Relaxed structures: CdZn5Te6

In CdZn5Te6, one Zn atom in 10 (site 3 of 3) was replaced by Li or Ga. All runs used one cell of 24 atoms, in which the atoms and the lattice relaxed.

Li substituting for Zn (site 3 of 3) in CdZn5Te6 (P-4m2), 1 in 10, relaxed in r2SCAN (VASP):
{"group": "I-42m", "cell": {"a": 6.146, "c": 37.726}, "sites": [["Cd", "4d", 0, 0.5, 0.25], ["Li", "2a", 0, 0, 0], ["Te", "8i", 0.2462, 0.2462, 0.4583], ["Te", "8i", 0.2482, 0.2482, 0.1224], ["Te", "8i", 0.2491, 0.2491, 0.2972], ["Zn", "2b", 0, 0, 0.5], ["Zn", "4e", 0, 0, 0.1629], ["Zn", "4e", 0, 0, 0.3381], ["Zn", "8h", 0, 0.5, 0.0811]]}

Li substituting for Zn (site 3 of 3) in CdZn5Te6 (P-4m2), 1 in 10, relaxed in PBEsol (Quantum ESPRESSO):
{"group": "I-42m", "cell": {"a": 6.132, "c": 36.866}, "sites": [["Cd", "4d", 0, 0.5, 0.25], ["Li", "2a", 0, 0, 0], ["Te", "8i", 0.2481, 0.2481, 0.4592], ["Te", "8i", 0.2485, 0.2485, 0.1217], ["Te", "8i", 0.2491, 0.2491, 0.2974], ["Zn", "2b", 0, 0, 0.5], ["Zn", "4e", 0, 0, 0.1624], ["Zn", "4e", 0, 0, 0.3385], ["Zn", "8h", 0, 0.5, 0.0803]]}

Ga substituting for Zn (site 3 of 3) in CdZn5Te6 (P-4m2), 1 in 10, relaxed in r2SCAN (VASP):
{"group": "I-42m", "cell": {"a": 6.226, "c": 37.371}, "sites": [["Cd", "4d", 0, 0.5, 0.25], ["Ga", "2a", 0, 0, 0], ["Te", "8i", 0.2409, 0.2409, 0.4577], ["Te", "8i", 0.248, 0.248, 0.1228], ["Te", "8i", 0.2487, 0.2487, 0.297], ["Zn", "2b", 0, 0, 0.5], ["Zn", "4e", 0, 0, 0.1638], ["Zn", "4e", 0, 0, 0.3374], ["Zn", "8h", 0, 0.5, 0.0828]]}

Ga substituting for Zn (site 3 of 3) in CdZn5Te6 (P-4m2), 1 in 10, relaxed in PBEsol (Quantum ESPRESSO):
{"group": "I-42m", "cell": {"a": 6.175, "c": 37.024}, "sites": [["Cd", "4d", 0, 0.5, 0.25], ["Ga", "2a", 0, 0, 0], ["Te", "8i", 0.2414, 0.2414, 0.4578], ["Te", "8i", 0.2481, 0.2481, 0.1227], ["Te", "8i", 0.2487, 0.2487, 0.297], ["Zn", "2b", 0, 0, 0.5], ["Zn", "4e", 0, 0, 0.1637], ["Zn", "4e", 0, 0, 0.3374], ["Zn", "8h", 0, 0.5, 0.0827]]}
